Relaxed structures: LiMoP2O8

The crystal structure of LiMoP2O8 was changed from P21/c to P3 or C2/c. The composition was held, and the atoms and the lattice relaxed within each structure's symmetry.

LiMoP2O8 (P3), spin-polarized, unstable to distortion according to a learned potential, relaxed in PBE (VASP):
{"group": "P3", "cell": {"a": 5.004, "c": 8.759}, "sites": [["Li", "1a", 0, 0, 0.5758], ["Mo", "1c", "2/3", "1/3", 0.0083], ["O", "1a", 0, 0, 0.3747], ["O", "1b", "1/3", "2/3", 0.6376], ["O", "3d", 0.0165, 0.6042, 0.8757], ["O", "3d", 0.3164, 0.0676, 0.1367], ["P", "1a", 0, 0, 0.2052], ["P", "1b", "1/3", "2/3", 0.8087]]}
